CoNi2Cu (P3m1)

The starting structure is that of Cu (P6_3/mmc), with 1/2 of the Cu replaced by Ni and 1/4 of the Cu replaced by Co in one ordered arrangement.

How was it computed?
PBEsol: plane-wave DFT (VASP), gave the structure
MACE-MPA-0: machine-learned potential, relaxed for itself

Computing times, on virtual CPUs of a shared server
Method | k-points | One run
PBEsol (VASP) | 18×18×5 | 2.9 min on 1 CPU
r2SCAN (VASP) | 18×18×5 | 8.3 min on 2 CPUs
MACE-MPA-0 | n/a | under 1 s on 1 CPU
One run is the wall time to compute the 4-atom cell from scratch, at fixed geometry with those k-points, plus any analysis of its bands, orbitals and charges, which differs between methods.

The plasma energy is the unscreened one, from the bands' slopes on the Fermi surface, which was sampled on a fine grid of its own, and not on the k-mesh. It is not the plasmon's energy, which is shifted by transitions between bands. Among metals that have been measured, Drude fits to optical data mostly come within 10% of such values for simple and noble metals. They are up to about 40% lower for transition metals and their compounds, and lower still for strongly correlated ones. The mean over directions is a root mean square. Bulk CoNi2Cu was computed with parallel spins. At its relaxed geometry under PBEsol, the lower of two antiparallel starts ends within 15 meV per magnetic atom, so the true order is left open.

Where are the atoms?
{"space_group": "P3m1 (No. 156)", "abc_angstrom": [2.457, 2.457, 8.125], "angles": [90, 90, 120], "sites": [["Co", "1b", 0.3333, 0.6667, 0.618], ["Ni", "1b", 0.3333, 0.6667, 0.1294], ["Ni", "1c", 0.6667, 0.3333, 0.3772], ["Cu", "1c", 0.6667, 0.3333, 0.8754]]}

What does the calculation predict?
Method | Formation energy (eV/atom) | Spin moment per atom (μB) | Volume per atom (Å³) | Drude plasma energy (mean over directions), in eV
PBEsol | 0.050 | 0.66 | 10.62 | 5.84
MACE-MPA-0 | 0.041 | n/a | 11.13 | n/a

It has no band gap in PBEsol, and the states at the Fermi level are mainly Ni d and Co d.

What is known of its stability?
At 0 K, MACE-MPA-0 finds no imaginary vibration in a supercell of 64 atoms. In PBEsol it is unstable against its elements.